Relaxed structures: ZrWC2

Films of ZrWC2 with (11-20) faces were cut to different thicknesses. Each has the bulk's composition, and bare surfaces. Indices refer to the conventional cell of the ordered crystal (P-6m2). The in-plane lattice was held at the bulk's, and all atoms relaxed.

The (11-20) surface of ZrWC2 (P-6m2), 4.6 Å film, relaxed in PBEsol:
12
Lattice="5.3908 0 0 0 5.3636 0 0 0 16.0967" pbc="T T F"
Zr 0 1.086 6.459
C 1.449 2.687 6.517
C 3.942 2.687 6.517
W 2.695 4.207 6.74
C 1.379 0.071 8.048
C 4.012 0.071 8.048
W 2.695 1.656 8.048
Zr 0 3.689 8.048
W 2.695 4.207 9.357
Zr 0 1.086 9.638
C 1.449 2.687 9.579
C 3.942 2.687 9.579

The (11-20) surface of ZrWC2 (P-6m2), 6.2 Å film, relaxed in PBEsol:
16
Lattice="5.3908 0 0 0 5.3636 0 0 0 17.645" pbc="T T F"
Zr 0 1.096 6.404
C 1.434 2.661 6.584
C 3.956 2.661 6.584
W 2.695 4.214 6.77
C 1.42 0.036 7.986
C 3.97 0.036 7.986
Zr 0 3.68 8.015
W 2.695 1.708 8.063
Zr 0 0.998 9.63
W 2.695 4.389 9.582
C 1.42 2.718 9.659
C 3.97 2.718 9.659
W 2.695 1.532 10.875
C 1.434 5.343 11.061
C 3.956 5.343 11.061
Zr 0 3.778 11.241

The (11-20) surface of ZrWC2 (P-6m2), 7.7 Å film, relaxed in PBEsol:
20
Lattice="5.3908 0 0 0 5.3636 0 0 0 19.1934" pbc="T T F"
Zr 0 1.085 6.396
C 1.468 2.659 6.553
C 3.922 2.659 6.553
W 2.695 4.254 6.738
C 1.418 0.018 8.008
C 3.973 0.018 8.008
Zr 0 3.635 7.991
W 2.695 1.714 8.078
Zr 0 0.951 9.597
C 1.46 2.696 9.597
C 3.93 2.696 9.597
W 2.695 4.481 9.597
W 2.695 1.714 11.115
C 1.418 0.018 11.186
C 3.973 0.018 11.186
Zr 0 3.635 11.203
W 2.695 4.254 12.455
C 1.468 2.659 12.64
C 3.922 2.659 12.64
Zr 0 1.085 12.798

The (11-20) surface of ZrWC2 (P-6m2), 9.3 Å film, relaxed in PBEsol:
24
Lattice="5.3908 0 0 0 5.3636 0 0 0 20.7417" pbc="T T F"
Zr 0 1.085 6.388
C 1.459 2.656 6.549
C 3.932 2.656 6.549
W 2.695 4.244 6.754
C 1.424 0.024 8.002
C 3.967 0.024 8.002
Zr 0 3.635 7.991
W 2.695 1.729 8.079
Zr 0 0.94 9.571
C 1.452 2.682 9.608
C 3.938 2.682 9.608
W 2.695 4.46 9.609
C 1.452 0 11.134
C 3.938 0 11.134
W 2.695 1.778 11.133
Zr 0 3.622 11.171
C 1.424 2.705 12.74
C 3.967 2.705 12.74
W 2.695 4.41 12.663
Zr 0 0.954 12.751
W 2.695 1.563 13.988
C 1.459 5.338 14.192
C 3.932 5.338 14.192
Zr 0 3.767 14.353
